Crystal record: Lu2LaAlO6 (I4/m)

Lu2LaAlO6 was built from Lu2ScAlO6 (I4/m; itself made from LaAlO3 by substitution) by replacing Sc by La.

We optimised the atoms and lattice with plane-wave PBEsol in GPAW, keeping the symmetry. We then ran r2SCAN+rVV10 (VASP) on the result. For comparison we relaxed it with the machine-learned potential MACE-MPA-0.

Computing times, on virtual CPUs of a shared server
Method | k-points | One run
PBEsol (GPAW) | 8×8×8 | 4.2 min on 8 CPUs
r2SCAN+rVV10 (VASP) | 8×8×8 | not given
MACE-MPA-0 | n/a | under 1 s on 1 CPU
One run is the wall time to compute the 10-atom cell from scratch, at fixed geometry with those k-points, plus any analysis of its bands, orbitals and charges, which differs between methods.

A machine-learned potential finds that this structure, once disturbed, distorts and gains at least 395 meV per atom.

The crystal is tetragonal (I4/m). Its primitive cell in JSON:
{"lattice_angstrom": [[-2.8533, 2.8533, 3.9531], [2.8533, -2.8533, 3.9531], [2.8533, 2.8533, -3.9531]], "species": ["O", "O", "O", "O", "O", "O", "Al", "La", "Lu", "Lu"], "fractional": [[0.8726, 0.319, 0.1916], [0.1274, 0.681, 0.8084], [0.319, 0.1274, 0.4464], [0.681, 0.8726, 0.5536], [0.7746, 0.7746, 0.0], [0.2254, 0.2254, 0.0], [0.0, 0.0, 0.0], [0.5, 0.5, 0.0], [0.75, 0.25, 0.5], [0.25, 0.75, 0.5]]}

Method | Band gap (eV) | Formation energy (eV/atom) | Volume per atom (Å³) | Harmonic-mean electron mass (m_e)
PBEsol | 1.91 | −2.913 | 12.87 | 0.336
MACE-MPA-0 | n/a | −3.092 | 13.12 | n/a
r2SCAN+rVV10 | 2.58 | n/a | n/a | 0.371

In PBEsol the gap is indirect; the valence edge is mainly O p.

At 0 K, MACE-MPA-0 finds it unstable, with imaginary vibration at the zone centre (down to 267i cm⁻¹).